Relaxed structures: CuMnSb

A uniaxial stress strained CuMnSb along [110]. Positive strain is tensile. Indices refer to the conventional cell of the ordered crystal (I-4m2). The atoms and the rest of the lattice relaxed, so that the only stress is the imposed one.

CuMnSb (I-4m2), +1% uniaxial strain along [110], spin-polarized, relaxed in PBEsol (VASP):
{"group": "F222", "cell": {"a": 5.924, "b": 5.974, "c": 6.055}, "sites": [["Cu", "4d", 0.25, 0.25, 0.75], ["Mn", "4b", 0, 0, 0.5], ["Sb", "4a", 0, 0, 0]]}

CuMnSb (I-4m2), +2% uniaxial strain along [110], spin-polarized, relaxed in PBEsol (VASP):
{"group": "F222", "cell": {"a": 5.902, "b": 5.95, "c": 6.115}, "sites": [["Cu", "4d", 0.25, 0.25, 0.75], ["Mn", "4b", 0, 0, 0.5], ["Sb", "4a", 0, 0, 0]]}

CuMnSb (I-4m2), +3% uniaxial strain along [110], spin-polarized, relaxed in PBEsol (VASP):
{"group": "F222", "cell": {"a": 5.882, "b": 5.922, "c": 6.175}, "sites": [["Cu", "4d", 0.25, 0.25, 0.75], ["Mn", "4b", 0, 0, 0.5], ["Sb", "4a", 0, 0, 0]]}

CuMnSb (I-4m2), +3% uniaxial strain along [110], other dimensions held, spin-polarized, relaxed in PBEsol (VASP):
{"group": "F222", "cell": {"a": 5.951, "b": 5.995, "c": 6.175}, "sites": [["Cu", "4d", 0.25, 0.25, 0.75], ["Mn", "4b", 0, 0, 0.5], ["Sb", "4a", 0, 0, 0]]}
